Computed properties of GeSiNAs (P3m1)

GeSiNAs was derived from PbSiNBi (P3m1; itself made from GaN by substitution) by replacing Bi by As, then replacing Pb by Ge.

We optimised the atoms and lattice with plane-wave rev-vdW-DF2 in VASP, keeping the symmetry.

Computing times, on virtual CPUs of a shared server
Method | k-points | One run
rev-vdW-DF2 (VASP) | 10×10×4 | 2.2 min on 1 CPU
One run is the wall time to compute the 4-atom cell from scratch, at fixed geometry with those k-points, plus any analysis of its bands, orbitals and charges, which differs between methods.

A machine-learned potential finds that this structure, once disturbed, distorts and gains at least 40 meV per atom.

Trigonal, P3m1 (No. 156), with a = 3.480 Å, c = 7.709 Å
N 1b (1/3, 2/3, 0.810)
Si 1b (1/3, 2/3, 0.581)
Ge 1a (0, 0, 0.931)
As 1a (0, 0, 0.428)

Si has 3 As at 2.33 and 1 N at 1.77 Å; Ge has 3 N at 2.22 Å.

Property | rev-vdW-DF2
Formation energy (eV/atom) | 0.050
Volume per atom (Å³) | 20.21
Highest TO phonon at Γ (cm⁻¹) | 795

It has no band gap in rev-vdW-DF2.

In rev-vdW-DF2 it is unstable against its elements.